Orthorhombic V6AlFeN2 from first principles

This crystal was derived from V3GaN (Cmcm) by replacing Ga by Fe, then replacing 50% of the Fe by Al in an ordered pattern.

How was it computed?
Structure relaxed by PBEsol in a DFT program. Relaxed separately: the hybrid HSE06, the machine-learned potential MACE-MPA-0 and r2SCAN.

Computing times, on virtual CPUs of a shared AMD EPYC server
Method | k-points | One run
PBEsol | 12×12×4 | 2.4 min on 1 CPU
r2SCAN | 12×12×4 | 1.7 min on 1 CPU
HSE06 | 11×11×4 | 3 min on 8 CPUs
HISS | 11×11×4 | 3 min on 8 CPUs
MACE-MPA-0 | n/a | under 1 s on 1 CPU
PBEsol+DMFT (w2dynamics) | 12×12×4 | not given
One run is the wall time to compute the 10-atom cell from scratch, at fixed geometry with those k-points, plus any analysis of its bands, orbitals and charges, which differs between methods. DMFT's k-points and times are for primitive cells, which can have fewer atoms, and one run covers its bands and all the iterations of its loop.

The properties listed below are for a state with no moment on Fe. HSE06 tends to make a metal's bands too wide and its moments too large, so a GGA is often nearer to measurement. The density of states is a broadened average over interpolated bands, and can be 20% or more from the value at the Fermi level itself.

Where are the atoms?
The crystal is orthorhombic (Amm2). Its primitive cell in POSCAR format:
V6AlFeN2
1.0
1.4166 -5.0662 0
1.4166 5.0662 0
0 0 7.8236
N V Al Fe
2 6 1 1
Direct
0.9987 0.0013 0.997
0.9987 0.0013 0.503
0.9712 0.0288 0.25
0.042 0.958 0.75
0.6287 0.3713 0.0252
0.3666 0.6334 0.95
0.3666 0.6334 0.55
0.6287 0.3713 0.4748
0.2549 0.7451 0.25
0.7441 0.2559 0.75

What does the calculation predict?
Property | PBEsol | HSE06 | MACE-MPA-0 | r2SCAN
Formation energy (eV/atom) | −0.694 | −0.535 | −0.603 | −0.631
Volume per atom (Å³) | 11.23 | 11.14 | 11.64 | 11.38
Bulk modulus (GPa) | 226 | n/a | 176 | 226
Density of states within 0.4 eV of E_F (states/eV per atom) | 0.89 | 0.52 | n/a | 0.81
Shear modulus (GPa) | 90 | n/a | 61 | 84
Debye temperature from elasticity (K) | 569 | n/a | 474 | 552

It has no band gap in PBEsol, and the states at the Fermi level are mainly V d. It has none in HSE06 or HISS either. Dynamical mean-field theory (PBEsol+DMFT in w2dynamics; U = 7.2 eV and J = 0.82 eV on Fe d; U = 5.8 eV and J = 0.64 eV on V d; a static U of 6 eV on N p) describes the paramagnet at 600 K. Such results depend on U and J, and some true Mott insulators stay metals. The paramagnet is a Fermi liquid. It has a mass enhancement of 1.4 and no large unscreened d moment.

What is known of its stability?
At 0 K, PBEsol finds no imaginary vibration at the zone centre. Its PBEsol energy of mixing from V3FeN and V3AlN in the Cmcm structure is +10 meV/atom.